Crystal record: HgBe2SeTe2 (C222)

This crystal was built from CdZn2SeTe2 (C222; itself made from ZnTe by substitution) by replacing Cd by Hg, then replacing Zn by Be.

Structure relaxed by r2SCAN in our DFT code. Relaxed separately: PBEsol (our DFT code) and the machine-learned potential MACE-MPA-0.

Computing times, on virtual CPUs of a shared AMD EPYC server
Method | k-points | One run
r2SCAN (our DFT code) | 10×10×4 | 1.8 min on 1 CPU
PBEsol (our DFT code) | 10×10×4 | 74 s on 1 CPU
r2SCAN-L (VASP) | 10×10×4 | not given
r2SCAN+SOC (our DFT code) | 10×10×4 | 2.4 min on 2 CPUs
HSE06 (our DFT code) | 10×10×4 | 76 s on 6 CPUs
MACE-MPA-0 | n/a | under 1 s on 1 CPU
One run is the wall time to compute the 6-atom cell from scratch, at fixed geometry with those k-points, plus any analysis of its bands, orbitals and charges, which differs between methods.

A machine-learned potential finds that this structure, once disturbed, distorts and gains at least 13 meV per atom. The density of states is a broadened average over interpolated bands, and can be 20% or more from the value at the Fermi level itself.

data_HgBe2SeTe2
_symmetry_space_group_name_H-M 'C222'
_symmetry_Int_Tables_number 21
_cell_length_a 3.959
_cell_length_b 7.23
_cell_length_c 9.451
_cell_angle_alpha 90
_cell_angle_beta 90
_cell_angle_gamma 90
loop_
_atom_site_label
_atom_site_fract_x
_atom_site_fract_y
_atom_site_fract_z
Be1 0.25 0.25 0.1383
Se1 0 0.5 0
Hg1 0 0.5 0.5
Te1 0.25 0.25 0.7067

Formation energy (eV/atom): r2SCAN gives −0.199, PBEsol gives −0.146, MACE-MPA-0 gives −0.138
Volume per atom (Å³): r2SCAN gives 22.54, PBEsol gives 21.74, MACE-MPA-0 gives 22.52
Density of states at E_F (states/eV per atom): r2SCAN gives 0.02, PBEsol gives 0.05
Highest phonon at Γ (cm⁻¹): PBEsol gives 464, MACE-MPA-0 gives 451

It has no band gap in r2SCAN.

At 0 K, PBEsol finds it unstable, with imaginary vibration at the zone centre (down to 28i cm⁻¹).